Relaxed structures: AgCu2MnSe4

In AgCu2MnSe4, one Ag atom in 4 was replaced by Cd or Pb. All runs used one cell of 32 atoms, in which the atoms and the lattice relaxed.

Cd substituting for Ag in AgCu2MnSe4 (I-42m), 1 in 4, spin-polarized, relaxed in PBEsol:
{"group": "I-4m2", "cell": {"a": 7.945, "c": 21.598}, "sites": [["Ag", "2b", 0, 0, 0.5], ["Ag", "2c", 0, 0.5, 0.25], ["Ag", "2d", 0, 0.5, 0.75], ["Cd", "2a", 0, 0, 0], ["Cu", "16j", 0.2486, 0.2498, 0.6261], ["Mn", "4e", 0, 0, 0.2494], ["Mn", "4f", 0, 0.5, 0.5022], ["Se", "8i", 0, 0.227, 0.315], ["Se", "8i", 0, 0.2285, 0.8155], ["Se", "8i", 0, 0.2693, 0.5669], ["Se", "8i", 0, 0.275, 0.0679]]}

Pb substituting for Ag in AgCu2MnSe4 (I-42m), 1 in 4, spin-polarized, relaxed in PBEsol:
{"group": "I-4m2", "cell": {"a": 8.006, "c": 21.556}, "sites": [["Ag", "2b", 0, 0, 0.5], ["Ag", "2c", 0, 0.5, 0.25], ["Ag", "2d", 0, 0.5, 0.75], ["Cu", "16j", 0.245, 0.2488, 0.6273], ["Mn", "4e", 0, 0, 0.248], ["Mn", "4f", 0, 0.5, 0.5028], ["Pb", "2a", 0, 0, 0], ["Se", "8i", 0, 0.2257, 0.3137], ["Se", "8i", 0, 0.23, 0.8159], ["Se", "8i", 0, 0.268, 0.5669], ["Se", "8i", 0, 0.289, 0.0726]]}
